Hg2Sn2TeSSe2 (Cm)

This crystal was modelled from PbSnSSe (Cm; itself made from PbS by substitution) by making a 1 + 1 superlattice of S and Te (001) planes (on the ordered crystal's own axes), then replacing Pb by Hg.

rev-vdW-DF2: plane-wave DFT (VASP), gave the structure
HSE06: hybrid DFT (VASP), at the rev-vdW-DF2 geometry

Computing times, on virtual CPUs of a shared Intel Xeon server
Method | k-points | One run
rev-vdW-DF2 (VASP) | 9×9×9 | 3.3 min on 12 CPUs
r2SCAN+rVV10 (VASP) | 9×9×9 | 5.6 min on 12 CPUs
r2SCAN-L (VASP) | 9×9×9 | 3.4 min on 8 CPUs
HSE06 (VASP) | 8×8×8 | 3.6 h on 16 CPUs
One run is the wall time to compute the 8-atom cell from scratch, at fixed geometry with those k-points, plus any analysis of its bands, orbitals and charges, which differs between methods. HSE06 (VASP) takes its exact exchange from every second k-point along each axis.

A machine-learned potential finds that this structure, once disturbed, distorts and gains at least 41 meV per atom. The formation energy's elemental references include the S8 molecule. HSE06 tends to make a metal's bands too wide and its moments too large, so a GGA is often nearer to measurement. The density of states is a broadened average over interpolated bands, and can be 20% or more from the value at the Fermi level itself.

The crystal is monoclinic, Cm (No. 8), with a = 14.824 Å, b = 4.097 Å, c = 8.209 Å, β = 120.9°. Its sites are Te 2a (0.3991, 0, 0.495); S 2a (0.3398, 0, 0.966); Se 2a (0.6101, 0, 0.009), 2a (0.6521, 0, 0.524); Sn 2a (0.1291, 0, 0.760), 2a (0.8699, 0, 0.763); Hg 2a (0.1596, 0, 0.281), 2a (0.8403, 0, 0.202).

Formation energy (eV/atom): rev-vdW-DF2 gives −0.215
Volume per atom (Å³): rev-vdW-DF2 gives 26.73
Density of states at E_F (states/eV per atom): rev-vdW-DF2 gives 0.24, HSE06 gives 0.13

It has no band gap in rev-vdW-DF2. It has none in HSE06 either.